Crystal record: CuGeOS (P4/nmm)

This crystal was built from CoGeOS (P4/nmm) by replacing Co by Cu.

The geometry is from r2SCAN+rVV10 (VASP, 520 eV cutoff) under symmetry constraints. Values from rev-vdW-DF2 (VASP) follow a separate relaxation.

Computing times, on virtual CPUs of a shared Intel Xeon server
Method | k-points | One run
r2SCAN+rVV10 (VASP) | 11×11×3 | not given
rev-vdW-DF2 (VASP) | 11×11×3 | not given
r2SCAN (VASP) | 11×11×3 | not given
HSE06 (VASP) | 6×6×2 | not given
PBEsol+DMFT (w2dynamics) | 10×10×4 | 8.2 min on 8 CPUs
One run is the wall time to compute the 8-atom cell from scratch, at fixed geometry with those k-points, plus any analysis of its bands, orbitals and charges, which differs between methods. DMFT's k-points and times are for primitive cells, which can have fewer atoms, and one run covers its bands and all the iterations of its loop.

A machine-learned potential finds that this structure, once disturbed, distorts and gains at least 77 meV per atom. The formation energy's elemental references include the S8 molecule. Optical values are for the mean permittivity over polarisations, from direct transitions, broadened by 0.1 eV or more, and lack excitons, local fields and phonons. They have a k-mesh of their own (22×22×6), which can leave them a few per cent off. Free electrons have Gaussian fillings of 0.2 eV here, and an assumed damping of 0.1 eV. In tests on transparent crystals, the index at 589 nm was typically 11% too high in PBEsol and 6% too high in r2SCAN. In tests on known metals, the reflectance of orange or red light was typically 5 points off, but up to 30 in coloured ones such as copper and gold. In tests on known crystals, the index and extinction at 193 nm were typically 0.1 off, and at times 0.6. The density of states is a broadened average over interpolated bands, and can be 20% or more from the value at the Fermi level itself.

Property | r2SCAN+rVV10 | rev-vdW-DF2
Formation energy (eV/atom) | −0.569 | −0.591
Volume per atom (Å³) | 17.72 | 17.91
Reflectance at 589 nm (%) | 8.5 | 8.4
Refractive index at 589 nm | 1.26 | 1.58
Extinction coefficient at 193 nm | 1.06 | 1.00
Density of states at E_F (states/eV per atom) | 0.33 | 0.36

It has no band gap in r2SCAN+rVV10, and the states at the Fermi level are mainly Cu d and S p. Dynamical mean-field theory (PBEsol+DMFT in w2dynamics; U = 9.4 eV and J = 0.98 eV on Cu d; a static U of 8 eV on O p and 3 eV on S p) describes the paramagnet at 600 K. Such results depend on U and J, and some true Mott insulators stay metals. The paramagnet is a Fermi liquid. It has a mass enhancement of 1.0 and no large unscreened d moment.

The crystal is tetragonal (P4/nmm). Its primitive cell in fractional coordinates:
a, b, c = 3.416, 3.416, 12.153 Å; α, β, γ = 90°, 90°, 90°
O 0 0 0
O 0.5 0.5 0
S 0.5 0 0.609
S 0 0.5 0.391
Cu 0.5 0 0.4165
Cu 0 0.5 0.5835
Ge 0.5 0 0.9104
Ge 0 0.5 0.0896